Crystal record: Hg2Zn2Sb2BrCl (P3m1)

Hg2Zn2Sb2BrCl was modelled from HgZnPBr (P3m1; itself made from CdZnS2 by substitution) by making a 1 + 1 superlattice of Br and Cl (0001) planes (on the ordered crystal's own axes), then replacing P by Sb.

Method
PBEsol: plane-wave DFT (VASP), gave the structure
PET-OMAD-S: machine-learned potential, relaxed for itself

Computing times, on virtual CPUs of a shared server
Method | k-points | One run
PBEsol (VASP) | 11×11×3 | 3.7 min on 2 CPUs
PET-OMAD-S | n/a | under 1 s on 1 CPU
One run is the wall time to compute the 8-atom cell from scratch, at fixed geometry with those k-points, plus any analysis of its bands, orbitals and charges, which differs between methods.

A machine-learned potential finds that this structure, once disturbed, distorts and gains at least 6 meV per atom. The density of states is a broadened average over interpolated bands, and can be 20% or more from the value at the Fermi level itself. The formation energy's elemental references include the Br2 molecule.

Structure
The crystal is trigonal (P3m1). Its primitive cell in fractional coordinates:
a, b, c = 4.43, 4.43, 14.176 Å; α, β, γ = 90°, 90°, 120°
Sb 0.3333 0.6667 0.4524
Sb 0.3333 0.6667 0.9619
Zn 0 0 0.477
Zn 0 0 0.9905
Cl 0 0 0.167
Br 0 0 0.6666
Hg 0.3333 0.6667 0.2634
Hg 0.3333 0.6667 0.7731

Properties
Method | Formation energy (eV/atom) | Volume per atom (Å³) | Density of states at E_F (states/eV per atom)
PBEsol | −0.206 | 30.12 | 0.19
PET-OMAD-S | −0.210 | 30.00 | n/a

It has no band gap in PBEsol.

Stability
At 0 K, PET-OMAD-S finds a vibration that is very soft or unstable.